Relaxed structures: CsICl2

In CsICl2, every Cs atom was replaced by K or Rb. Each began in the structure of CsICl2, and the atoms and the lattice relaxed within its symmetry.

CsICl2 (R-3m), relaxed in r2SCAN (VASP):
{"group": "R-3m", "cell": {"a": 6.341, "c": 12.442}, "sites": [["Cl", "6c", 0, 0, 0.2945], ["Cs", "3a", 0, 0, 0], ["I", "3b", 0, 0, 0.5]]}

KICl2 (R-3m), unstable to distortion according to a learned potential, relaxed in PBEsol (VASP):
{"group": "R-3m", "cell": {"a": 5.834, "c": 12.771}, "sites": [["Cl", "6c", 0, 0, 0.3009], ["I", "3b", 0, 0, 0.5], ["K", "3a", 0, 0, 0]]}

RbICl2 (R-3m), relaxed in PBEsol (VASP):
{"group": "R-3m", "cell": {"a": 6.018, "c": 12.404}, "sites": [["Cl", "6c", 0, 0, 0.2952], ["I", "3b", 0, 0, 0.5], ["Rb", "3a", 0, 0, 0]]}

RbICl2 (R-3m), held on the lattice of CsICl2, relaxed in r2SCAN (VASP):
{"group": "R-3m", "cell": {"a": 6.342, "c": 12.441}, "sites": [["Cl", "6c", 0, 0, 0.2941], ["I", "3b", 0, 0, 0.5], ["Rb", "3a", 0, 0, 0]]}

RbICl2 (R-3m), held on the lattice of CsICl2, relaxed in PBEsol (VASP):
{"group": "R-3m", "cell": {"a": 6.216, "c": 12.315}, "sites": [["Cl", "6c", 0, 0, 0.2934], ["I", "3b", 0, 0, 0.5], ["Rb", "3a", 0, 0, 0]]}
